Relaxed structures: TiB2

In TiB2, a fraction x of the Ti atoms was replaced by Zr. Every composition used one cell of 9 atoms with 3 of these sites, and the atoms and the lattice relaxed.

ZrTi2B6 (R-3m), relaxed in PBE (ABINIT):
{"group": "R-3m", "cell": {"a": 5.338, "c": 10.061}, "sites": [["B", "18g", 0, 0.3304, 0.5], ["Ti", "6c", 0, 0, 0.3325], ["Zr", "3a", 0, 0, 0]]}

Zr2TiB6 (R-3m), relaxed in PBE (ABINIT):
{"group": "R-3m", "cell": {"a": 5.417, "c": 10.378}, "sites": [["B", "18f", 0, 0.3358, 0], ["Ti", "3b", 0, 0, 0.5], ["Zr", "6c", 0, 0, 0.1659]]}
